Relaxed structures: LuScSbBi

Films of LuScSbBi with (11-20) faces were cut to different thicknesses. Each has the bulk's composition, and bare surfaces. The in-plane lattice was held at the bulk's, and all atoms relaxed.

The (11-20) surface of LuScSbBi (R3m), 4.3 Å film, relaxed in PBE (VASP):
8
Lattice="7.4297 0.0001 0 -2.4695 6.9959 0 0 0 15.1414" pbc="T T F"
Bi -1.17 3.465 6.126
Sb 3.651 0.027 6.289
Lu 3.706 5.288 6.906
Sc 1.254 1.714 7.018
Sc 0.019 5.212 8.124
Lu 4.94 1.79 8.235
Sb 2.416 3.525 8.853
Bi -2.405 6.963 9.016

The (11-20) surface of LuScSbBi (R3m), 6.4 Å film, relaxed in PBE (VASP):
12
Lattice="7.4297 0.0001 0 -2.4695 6.9959 0 0 0 17.2828" pbc="T T F"
Bi -1.151 3.505 6.257
Sb 3.646 0.005 6.363
Lu 3.652 5.238 6.62
Sc 1.289 1.747 6.71
Lu 4.927 1.748 8.641
Sb 2.428 3.509 8.641
Sc 0.048 5.263 8.641
Bi -2.423 6.966 8.641
Sc 1.289 1.747 10.572
Lu 3.652 5.238 10.663
Sb 3.646 0.005 10.92
Bi -1.151 3.505 11.026

The (11-20) surface of LuScSbBi (R3m), 8.6 Å film, relaxed in PBE (VASP):
16
Lattice="7.4297 0.0001 0 -2.4695 6.9959 0 0 0 19.4242" pbc="T T F"
Bi -1.146 3.503 6.2
Sb 1.16 6.987 6.293
Lu 3.674 5.246 6.782
Sc 1.279 1.751 6.853
Lu 4.917 1.744 8.388
Sc 0.045 5.257 8.398
Sb 2.429 3.499 8.78
Bi -2.416 6.993 8.786
Sb 3.664 0.001 10.644
Bi -1.182 3.495 10.638
Sc 1.279 1.759 11.026
Lu 3.683 5.241 11.036
Lu 4.909 1.748 12.642
Sc 0.044 5.249 12.571
Sb 2.394 3.489 13.131
Bi 0.089 0.006 13.224
